W2CrCo3Ga2 (Pn-3m)

The starting structure is that of V2MnCo3Ga2 (Pn-3m), with Mn replaced by Cr, and V replaced by W.

Method
VASP relaxed the atoms and the lattice in PBE, with PBE PAW potentials (Cr_pv, Co, Ga_d, W_sv), a 520 eV cutoff, Gaussian smearing of 0.1 eV and 5×5×5 k-points along the computed cell's own vectors. The spins are collinear and spin–orbit coupling is left out, so no moment has an orbital part. An atom's moment is the part within a sphere round it, so the atoms' moments needn't add up to the cell's. In a test, such moments on V to Ni lay typically 0.2 to 0.4 μB from measured ordered moments. In a test, a search of spin orders like the one below ended with antiparallel spins for three in four known antiferromagnets, and with parallel ones for seven in eight ferromagnets.

Computing times, on virtual CPUs of a shared Intel Xeon server
Method | k-points | Work | Runs | Total CPU time
PBE (VASP) | 5×5×5 | 1 cell of 16 atoms, relaxed | 4 | 69 min
A total includes any relaxation, mostly from another method's geometry, and further runs for band edges, spin states, other properties or references, whose cells and meshes can differ.

The PBE formation energy is against the pure elements, each relaxed by the same method, and has no fitted corrections. In a test on known compounds, such values lay typically 0.05 eV per atom from measured enthalpies, and over 0.18 in one case of ten. It doesn't show whether the crystal is stable against other compounds.

Structure
The crystal is cubic (Pn-3m). Its 16-atom cell in fractional coordinates:
a, b, c = 5.906, 5.906, 5.906 Å; α, β, γ = 90°, 90°, 90°
Cr 0 0 0
Cr 0.5 0.5 0.5
Co 0.5 0.5 0
Co 0.5 0 0.5
Co 0 0.5 0.5
Co 0.5 0 0
Co 0 0.5 0
Co 0 0 0.5
Ga 0.75 0.75 0.75
Ga 0.25 0.25 0.75
Ga 0.25 0.75 0.25
Ga 0.75 0.25 0.25
W 0.25 0.25 0.25
W 0.75 0.75 0.25
W 0.25 0.75 0.75
W 0.75 0.25 0.75

Spin moments in μB, in the same order of atoms:
PBE: −0.56 −0.56 0.74 0.74 0.74 0.74 0.74 0.74 0.01 0.01 0.01 0.01 0.16 0.16 0.16 0.16

Results
Net spin moment of the 16-atom cell: PBE gives 3.98 μB
Formation energy: PBE gives −0.019 eV/atom
Volume: PBE gives 12.87 Å³ per atom

In PBE the state given has antiparallel spins that don't cancel, and no gap or one of under 0.1 eV. Its spins started with sizes of 3 μB on Cr and 2.5 μB on Co. The crystal was first relaxed from a start with parallel spins, and two other patterns of signs were then tried at that geometry. The first state is the one given. The nearest other had antiparallel spins that cancel, and lay 16 meV per atom of Co or Cr above it. An order that wasn't tried may lie lower. The relaxation kept the symmetry of the atoms and their starting spins. Any distortions of under 0.02 Å were then averaged out.